Relaxed structures: Cu2TiN2

In Cu2TiN2, every Cu atom was replaced by Na, K or Ag. Each began in the structure of Cu2TiN2, and the atoms and the lattice relaxed within its symmetry.

Cu2TiN2 (P-3m1), relaxed in GAM (VASP):
{"group": "P-3m1", "cell": {"a": 3.03, "c": 6.826}, "sites": [["Cu", "2d", "1/3", "2/3", 0.3507], ["N", "2d", "1/3", "2/3", 0.8381], ["Ti", "1a", 0, 0, 0]]}

Cu2TiN2 (P-3m1), relaxed in HSE06 (our DFT code):
{"group": "P-3m1", "cell": {"a": 3.025, "c": 6.42}, "sites": [["Cu", "2d", "1/3", "2/3", 0.351], ["N", "2d", "1/3", "2/3", 0.83], ["Ti", "1a", 0, 0, 0]]}

Cu2TiN2 (P-3m1), relaxed in LDA (CP2K):
{"group": "P-3m1", "cell": {"a": 2.99, "c": 6.257}, "sites": [["Cu", "2d", "1/3", "2/3", 0.3529], ["N", "2d", "1/3", "2/3", 0.8238], ["Ti", "1a", 0, 0, 0]]}

Na2TiN2 (P-3m1), relaxed in GAM (VASP):
{"group": "P-3m1", "cell": {"a": 3.146, "c": 8.805}, "sites": [["N", "2d", "1/3", "2/3", 0.8783], ["Na", "2d", "1/3", "2/3", 0.2989], ["Ti", "1a", 0, 0, 0]]}

Na2TiN2 (P-3m1), relaxed in HSE06 (our DFT code):
{"group": "P-3m1", "cell": {"a": 3.114, "c": 8.929}, "sites": [["N", "2d", "1/3", "2/3", 0.8808], ["Na", "2d", "1/3", "2/3", 0.2835], ["Ti", "1a", 0, 0, 0]]}

K2TiN2 (P-3m1), unstable to distortion according to a learned potential, relaxed in PBEsol (our DFT code):
{"group": "P-3m1", "cell": {"a": 3.156, "c": 10.397}, "sites": [["K", "2d", "1/3", "2/3", 0.2762], ["N", "2d", "1/3", "2/3", 0.8985], ["Ti", "1a", 0, 0, 0]]}

K2TiN2 (P-3m1), unstable to distortion according to a learned potential, relaxed in GAM (VASP):
{"group": "P-3m1", "cell": {"a": 3.233, "c": 10.358}, "sites": [["K", "2d", "1/3", "2/3", 0.2864], ["N", "2d", "1/3", "2/3", 0.8986], ["Ti", "1a", 0, 0, 0]]}

K2TiN2 (P-3m1), unstable to distortion according to a learned potential, relaxed in r2SCAN+SOC (our DFT code):
{"group": "P-3m1", "cell": {"a": 3.174, "c": 10.59}, "sites": [["K", "2d", "1/3", "2/3", 0.2739], ["N", "2d", "1/3", "2/3", 0.8998], ["Ti", "1a", 0, 0, 0]]}

K2TiN2 (P-3m1), unstable to distortion according to a learned potential, relaxed in HSE06 (our DFT code):
{"group": "P-3m1", "cell": {"a": 3.171, "c": 10.616}, "sites": [["K", "2d", "1/3", "2/3", 0.2712], ["N", "2d", "1/3", "2/3", 0.9009], ["Ti", "1a", 0, 0, 0]]}

K2TiN2 (P-3m1), unstable to distortion according to a learned potential, relaxed in HISS (our DFT code):
{"group": "P-3m1", "cell": {"a": 3.158, "c": 10.711}, "sites": [["K", "2d", "1/3", "2/3", 0.2671], ["N", "2d", "1/3", "2/3", 0.902], ["Ti", "1a", 0, 0, 0]]}

K2TiN2 (P-3m1), unstable to distortion according to a learned potential, relaxed in LDA (CP2K):
{"group": "P-3m1", "cell": {"a": 3.116, "c": 10.152}, "sites": [["K", "2d", "1/3", "2/3", 0.2798], ["N", "2d", "1/3", "2/3", 0.8964], ["Ti", "1a", 0, 0, 0]]}

Ag2TiN2 (P-3m1), unstable to distortion according to a learned potential, relaxed in GAM (VASP):
{"group": "P-3m1", "cell": {"a": 3.098, "c": 8.103}, "sites": [["Ag", "2d", "1/3", "2/3", 0.3523], ["N", "2d", "1/3", "2/3", 0.8721], ["Ti", "1a", 0, 0, 0]]}

Ag2TiN2 (P-3m1), unstable to distortion according to a learned potential, relaxed in HSE06 (our DFT code):
{"group": "P-3m1", "cell": {"a": 3.071, "c": 7.63}, "sites": [["Ag", "2d", "1/3", "2/3", 0.3509], ["N", "2d", "1/3", "2/3", 0.8646], ["Ti", "1a", 0, 0, 0]]}

Na2TiN2 (P-3m1), held on the lattice of Cu2TiN2, relaxed in r2SCAN (our DFT code):
{"group": "P-3m1", "cell": {"a": 3.014, "c": 6.428}, "sites": [["N", "2d", "1/3", "2/3", 0.829], ["Na", "2d", "1/3", "2/3", 0.3647], ["Ti", "1a", 0, 0, 0]]}

Na2TiN2 (P-3m1), held on the lattice of Cu2TiN2, relaxed in PBEsol (our DFT code):
{"group": "P-3m1", "cell": {"a": 3.007, "c": 6.319}, "sites": [["N", "2d", "1/3", "2/3", 0.8285], ["Na", "2d", "1/3", "2/3", 0.3668], ["Ti", "1a", 0, 0, 0]]}

Na2TiN2 (P-3m1), held on the lattice of Cu2TiN2, relaxed in GAM (VASP):
{"group": "P-3m1", "cell": {"a": 3.03, "c": 6.827}, "sites": [["N", "2d", "1/3", "2/3", 0.8425], ["Na", "2d", "1/3", "2/3", 0.3507], ["Ti", "1a", 0, 0, 0]]}

Na2TiN2 (P-3m1), held on the lattice of Cu2TiN2, relaxed in r2SCAN+SOC (our DFT code):
{"group": "P-3m1", "cell": {"a": 3.014, "c": 6.428}, "sites": [["N", "2d", "1/3", "2/3", 0.829], ["Na", "2d", "1/3", "2/3", 0.3647], ["Ti", "1a", 0, 0, 0]]}

Na2TiN2 (P-3m1), held on the lattice of Cu2TiN2, relaxed in HSE06 (our DFT code):
{"group": "P-3m1", "cell": {"a": 3.025, "c": 6.422}, "sites": [["N", "2d", "1/3", "2/3", 0.8307], ["Na", "2d", "1/3", "2/3", 0.363], ["Ti", "1a", 0, 0, 0]]}

Na2TiN2 (P-3m1), held on the lattice of Cu2TiN2, relaxed in HISS (our DFT code):
{"group": "P-3m1", "cell": {"a": 3.025, "c": 6.365}, "sites": [["N", "2d", "1/3", "2/3", 0.8293], ["Na", "2d", "1/3", "2/3", 0.3649], ["Ti", "1a", 0, 0, 0]]}
